Relaxed structures: Sr3CaAl8

In Sr3CaAl8, one Sr atom in 12 (next to 12 Al, 3 Ca and 1 Sr) was replaced by K or Ba. All runs used one cell of 48 atoms, in which the atoms and the lattice relaxed.

Sr3CaAl8 (R3m), relaxed in r2SCAN:
{"group": "R3m", "cell": {"a": 5.788, "c": 28.369}, "sites": [["Al", "3a", 0, 0, 0.1872], ["Al", "3a", 0, 0, 0.6869], ["Al", "9b", 0.0011, 0.5005, 0.9382], ["Al", "9b", 0.167, 0.334, 0.7693], ["Ca", "3a", 0, 0, 0.3743], ["Sr", "3a", 0, 0, 0.4991], ["Sr", "3a", 0, 0, 0.8747], ["Sr", "3a", 0, 0, 0.9999]]}

Sr3CaAl8 (R3m), relaxed in PBEsol:
{"group": "R3m", "cell": {"a": 5.745, "c": 28.152}, "sites": [["Al", "3a", 0, 0, 0.1872], ["Al", "3a", 0, 0, 0.6869], ["Al", "9b", 0.0009, 0.5005, 0.938], ["Al", "9b", 0.167, 0.3339, 0.7694], ["Ca", "3a", 0, 0, 0.3743], ["Sr", "3a", 0, 0, 0.4991], ["Sr", "3a", 0, 0, 0.8747], ["Sr", "3a", 0, 0, 0.9999]]}

Sr3CaAl8 (R3m), relaxed in r2SCAN+SOC:
{"group": "R3m", "cell": {"a": 5.789, "c": 28.367}, "sites": [["Al", "3a", 0, 0, 0.3131], ["Al", "3a", 0, 0, 0.8128], ["Al", "9b", 0.0006, 0.5003, 0.564], ["Al", "9b", 0.1672, 0.3344, 0.3952], ["Ca", "3a", 0, 0, 0.6257], ["Sr", "3a", 0, 0, 0.0001], ["Sr", "3a", 0, 0, 0.1254], ["Sr", "3a", 0, 0, 0.5009]]}

Sr3CaAl8 (R3m), relaxed in HISS:
{"group": "R3m", "cell": {"a": 5.792, "c": 28.382}, "sites": [["Al", "3a", 0, 0, 0.1873], ["Al", "3a", 0, 0, 0.6867], ["Al", "9b", 0.0009, 0.5004, 0.9381], ["Al", "9b", 0.1671, 0.3341, 0.7694], ["Ca", "3a", 0, 0, 0.3743], ["Sr", "3a", 0, 0, 0.4992], ["Sr", "3a", 0, 0, 0.8747], ["Sr", "3a", 0, 0, 0.9999]]}

Sr3CaAl8 (R3m), relaxed in HSE06:
{"group": "R3m", "cell": {"a": 5.801, "c": 28.429}, "sites": [["Al", "3a", 0, 0, 0.1873], ["Al", "3a", 0, 0, 0.6868], ["Al", "9b", 0.0009, 0.5005, 0.9381], ["Al", "9b", 0.167, 0.334, 0.7694], ["Ca", "3a", 0, 0, 0.3743], ["Sr", "3a", 0, 0, 0.4991], ["Sr", "3a", 0, 0, 0.8747], ["Sr", "3a", 0, 0, 0.9999]]}

K substituting for Sr (next to 12 Al, 3 Ca and 1 Sr) in Sr3CaAl8 (R3m), 1 in 12, relaxed in r2SCAN:
{"group": "R3m", "cell": {"a": 11.586, "c": 28.376}, "sites": [["Al", "3a", 0, 0, 0.187], ["Al", "3a", 0, 0, 0.687], ["Al", "9b", 0.0838, 0.1675, 0.1041], ["Al", "9b", 0.084, 0.168, 0.6054], ["Al", "9b", 0.1666, 0.0833, 0.2713], ["Al", "9b", 0.167, 0.0835, 0.7696], ["Al", "9b", 0.1676, 0.3352, 0.5207], ["Al", "9b", 0.169, 0.3379, 0.0201], ["Al", "18c", 0.0003, 0.2516, 0.4355], ["Al", "18c", 0.0003, 0.2536, 0.9375], ["Ca", "3a", 0, 0, 0.3749], ["Ca", "9b", 0.1688, 0.3375, 0.7072], ["K", "3a", 0, 0, 0.9998], ["Sr", "3a", 0, 0, 0.499], ["Sr", "3a", 0, 0, 0.8766], ["Sr", "9b", 0.0003, 0.5002, 0.4991], ["Sr", "9b", 0.1669, 0.3337, 0.3333], ["Sr", "9b", 0.1677, 0.3354, 0.2077]]}

K substituting for Sr (next to 12 Al, 3 Ca and 1 Sr) in Sr3CaAl8 (R3m), 1 in 12, relaxed in PBEsol:
{"group": "R3m", "cell": {"a": 11.501, "c": 28.16}, "sites": [["Al", "3a", 0, 0, 0.313], ["Al", "3a", 0, 0, 0.8128], ["Al", "9b", 0.0015, 0.5008, 0.8127], ["Al", "9b", 0.0041, 0.5021, 0.3132], ["Al", "9b", 0.0832, 0.1663, 0.7288], ["Al", "9b", 0.0834, 0.1669, 0.2304], ["Al", "9b", 0.1675, 0.0837, 0.896], ["Al", "9b", 0.1678, 0.0839, 0.3948], ["Al", "18c", 0.0804, 0.4135, 0.7292], ["Al", "18c", 0.0823, 0.4153, 0.2309], ["Ca", "3a", 0, 0, 0.6252], ["Ca", "9b", 0.004, 0.502, 0.6262], ["K", "3a", 0, 0, 0.0002], ["Sr", "3a", 0, 0, 0.1235], ["Sr", "3a", 0, 0, 0.501], ["Sr", "9b", 0.0004, 0.5002, 0], ["Sr", "9b", 0.0018, 0.5009, 0.1256], ["Sr", "9b", 0.1668, 0.3337, 0.8343]]}

K substituting for Sr (next to 12 Al, 3 Ca and 1 Sr) in Sr3CaAl8 (R3m), 1 in 12, relaxed in r2SCAN+SOC:
{"group": "R3m", "cell": {"a": 11.586, "c": 28.377}, "sites": [["Al", "3a", 0, 0, 0.313], ["Al", "3a", 0, 0, 0.8129], ["Al", "9b", 0.0018, 0.5009, 0.8126], ["Al", "9b", 0.0045, 0.5022, 0.3132], ["Al", "9b", 0.0832, 0.1665, 0.7287], ["Al", "9b", 0.0835, 0.1669, 0.2305], ["Al", "9b", 0.1675, 0.0838, 0.8959], ["Al", "9b", 0.1679, 0.084, 0.3946], ["Al", "18c", 0.0801, 0.4132, 0.7292], ["Al", "18c", 0.0821, 0.4151, 0.2311], ["Ca", "3a", 0, 0, 0.6252], ["Ca", "9b", 0.0042, 0.5021, 0.6262], ["K", "3a", 0, 0, 0.0002], ["Sr", "3a", 0, 0, 0.1234], ["Sr", "3a", 0, 0, 0.501], ["Sr", "9b", 0.0004, 0.5002, 0], ["Sr", "9b", 0.002, 0.501, 0.1256], ["Sr", "9b", 0.1668, 0.3336, 0.8343]]}

K substituting for Sr (next to 12 Al, 3 Ca and 1 Sr) in Sr3CaAl8 (R3m), 1 in 12, relaxed in HISS:
{"group": "R3m", "cell": {"a": 11.593, "c": 28.4}, "sites": [["Al", "3a", 0, 0, 0.187], ["Al", "3a", 0, 0, 0.6867], ["Al", "9b", 0.084, 0.1679, 0.1049], ["Al", "9b", 0.0841, 0.1683, 0.6055], ["Al", "9b", 0.1673, 0.0836, 0.7697], ["Al", "9b", 0.1674, 0.0837, 0.2712], ["Al", "9b", 0.168, 0.3361, 0.5209], ["Al", "9b", 0.1698, 0.3395, 0.0199], ["Al", "18c", 0.0002, 0.2524, 0.4354], ["Al", "18c", 0.0006, 0.2546, 0.9372], ["Ca", "3a", 0, 0, 0.3749], ["Ca", "9b", 0.1687, 0.3373, 0.7071], ["K", "3a", 0, 0, 0], ["Sr", "3a", 0, 0, 0.499], ["Sr", "3a", 0, 0, 0.8766], ["Sr", "9b", 0.0003, 0.5002, 0.4992], ["Sr", "9b", 0.1669, 0.3337, 0.3332], ["Sr", "9b", 0.168, 0.336, 0.2077]]}

K substituting for Sr (next to 12 Al, 3 Ca and 1 Sr) in Sr3CaAl8 (R3m), 1 in 12, relaxed in HSE06:
{"group": "R3m", "cell": {"a": 11.612, "c": 28.444}, "sites": [["Al", "3a", 0, 0, 0.3132], ["Al", "3a", 0, 0, 0.813], ["Al", "9b", 0.0025, 0.5013, 0.8125], ["Al", "9b", 0.0058, 0.5029, 0.3133], ["Al", "9b", 0.0836, 0.1671, 0.2303], ["Al", "9b", 0.0836, 0.1672, 0.7287], ["Al", "9b", 0.1679, 0.084, 0.8953], ["Al", "9b", 0.1682, 0.0841, 0.3945], ["Al", "18c", 0.0794, 0.4123, 0.7294], ["Al", "18c", 0.0814, 0.4144, 0.2313], ["Ca", "3a", 0, 0, 0.6251], ["Ca", "9b", 0.0041, 0.5021, 0.6262], ["K", "3a", 0, 0, 0], ["Sr", "3a", 0, 0, 0.1234], ["Sr", "3a", 0, 0, 0.5011], ["Sr", "9b", 0.0004, 0.5002, 0], ["Sr", "9b", 0.0026, 0.5013, 0.1257], ["Sr", "9b", 0.1668, 0.3337, 0.8342]]}

Ba substituting for Sr (next to 12 Al, 3 Ca and 1 Sr) in Sr3CaAl8 (R3m), 1 in 12, relaxed in r2SCAN:
{"group": "R3m", "cell": {"a": 11.603, "c": 28.417}, "sites": [["Al", "3a", 0, 0, 0.313], ["Al", "3a", 0, 0, 0.8121], ["Al", "9b", 0.0006, 0.5003, 0.8128], ["Al", "9b", 0.0041, 0.5021, 0.3133], ["Al", "9b", 0.0822, 0.1644, 0.7289], ["Al", "9b", 0.0834, 0.1668, 0.2306], ["Al", "9b", 0.1672, 0.0836, 0.8959], ["Al", "9b", 0.1672, 0.0836, 0.395], ["Al", "18c", 0.0807, 0.4133, 0.7291], ["Al", "18c", 0.0831, 0.4159, 0.2308], ["Ba", "3a", 0, 0, 0.0003], ["Ca", "3a", 0, 0, 0.6256], ["Ca", "9b", 0.0007, 0.5003, 0.6257], ["Sr", "3a", 0, 0, 0.1247], ["Sr", "3a", 0, 0, 0.501], ["Sr", "9b", 0, 0.5, 0.0001], ["Sr", "9b", 0.0007, 0.5003, 0.1254], ["Sr", "9b", 0.1667, 0.3333, 0.8342]]}

Ba substituting for Sr (next to 12 Al, 3 Ca and 1 Sr) in Sr3CaAl8 (R3m), 1 in 12, relaxed in PBEsol:
{"group": "R3m", "cell": {"a": 11.513, "c": 28.197}, "sites": [["Al", "3a", 0, 0, 0.313], ["Al", "3a", 0, 0, 0.8122], ["Al", "9b", 0.0004, 0.5002, 0.8128], ["Al", "9b", 0.0034, 0.5017, 0.3133], ["Al", "9b", 0.0823, 0.1646, 0.7289], ["Al", "9b", 0.0834, 0.1668, 0.2305], ["Al", "9b", 0.167, 0.0835, 0.896], ["Al", "9b", 0.1671, 0.0835, 0.3952], ["Al", "18c", 0.0811, 0.4138, 0.7291], ["Al", "18c", 0.0832, 0.4161, 0.2306], ["Ba", "3a", 0, 0, 0.0003], ["Ca", "3a", 0, 0, 0.6256], ["Ca", "9b", 0.0008, 0.5004, 0.6257], ["Sr", "3a", 0, 0, 0.1247], ["Sr", "3a", 0, 0, 0.5009], ["Sr", "9b", 0, 0.5, 0.0001], ["Sr", "9b", 0.0005, 0.5003, 0.1254], ["Sr", "9b", 0.1667, 0.3334, 0.8342]]}

Ba substituting for Sr (next to 12 Al, 3 Ca and 1 Sr) in Sr3CaAl8 (R3m), 1 in 12, relaxed in r2SCAN+SOC:
{"group": "R3m", "cell": {"a": 11.603, "c": 28.417}, "sites": [["Al", "3a", 0, 0, 0.313], ["Al", "3a", 0, 0, 0.8121], ["Al", "9b", 0.0006, 0.5003, 0.8128], ["Al", "9b", 0.0041, 0.5021, 0.3133], ["Al", "9b", 0.0822, 0.1644, 0.7289], ["Al", "9b", 0.0834, 0.1668, 0.2306], ["Al", "9b", 0.1672, 0.0836, 0.8959], ["Al", "9b", 0.1672, 0.0836, 0.395], ["Al", "18c", 0.0807, 0.4132, 0.7291], ["Al", "18c", 0.0831, 0.4159, 0.2308], ["Ba", "3a", 0, 0, 0.0003], ["Ca", "3a", 0, 0, 0.6256], ["Ca", "9b", 0.0007, 0.5003, 0.6257], ["Sr", "3a", 0, 0, 0.1247], ["Sr", "3a", 0, 0, 0.501], ["Sr", "9b", 0.0001, 0.5, 0.0001], ["Sr", "9b", 0.0007, 0.5004, 0.1254], ["Sr", "9b", 0.1667, 0.3334, 0.8342]]}

Ba substituting for Sr (next to 12 Al, 3 Ca and 1 Sr) in Sr3CaAl8 (R3m), 1 in 12, relaxed in HISS:
{"group": "R3m", "cell": {"a": 11.61, "c": 28.426}, "sites": [["Al", "3a", 0, 0, 0.3132], ["Al", "3a", 0, 0, 0.8119], ["Al", "9b", 0.0008, 0.5004, 0.8126], ["Al", "9b", 0.0042, 0.5021, 0.3136], ["Al", "9b", 0.0822, 0.1645, 0.729], ["Al", "9b", 0.0835, 0.1669, 0.2305], ["Al", "9b", 0.167, 0.0835, 0.8956], ["Al", "9b", 0.1672, 0.0836, 0.3951], ["Al", "18c", 0.0809, 0.4132, 0.7292], ["Al", "18c", 0.0828, 0.4157, 0.2308], ["Ba", "3a", 0, 0, 0.0002], ["Ca", "3a", 0, 0, 0.6257], ["Ca", "9b", 0.0005, 0.5002, 0.6257], ["Sr", "3a", 0, 0, 0.1247], ["Sr", "3a", 0, 0, 0.5009], ["Sr", "9b", 0, 0.5, 0.5008], ["Sr", "9b", 0.0006, 0.5003, 0.1254], ["Sr", "9b", 0.1667, 0.3333, 0.3335]]}

Ba substituting for Sr (next to 12 Al, 3 Ca and 1 Sr) in Sr3CaAl8 (R3m), 1 in 12, relaxed in HSE06:
{"group": "R3m", "cell": {"a": 11.628, "c": 28.471}, "sites": [["Al", "3a", 0, 0, 0.3132], ["Al", "3a", 0, 0, 0.8119], ["Al", "9b", 0.0007, 0.5004, 0.8127], ["Al", "9b", 0.004, 0.502, 0.3135], ["Al", "9b", 0.0822, 0.1644, 0.729], ["Al", "9b", 0.0834, 0.1669, 0.2306], ["Al", "9b", 0.167, 0.0835, 0.8958], ["Al", "9b", 0.1672, 0.0836, 0.3951], ["Al", "18c", 0.081, 0.4134, 0.7291], ["Al", "18c", 0.0829, 0.4157, 0.2308], ["Ba", "3a", 0, 0, 0.0002], ["Ca", "3a", 0, 0, 0.6257], ["Ca", "9b", 0.0004, 0.5002, 0.6257], ["Sr", "3a", 0, 0, 0.1247], ["Sr", "3a", 0, 0, 0.501], ["Sr", "9b", 0, 0.5, 0.0001], ["Sr", "9b", 0, 0.5, 0.5009], ["Sr", "9b", 0.0006, 0.5003, 0.1254]]}
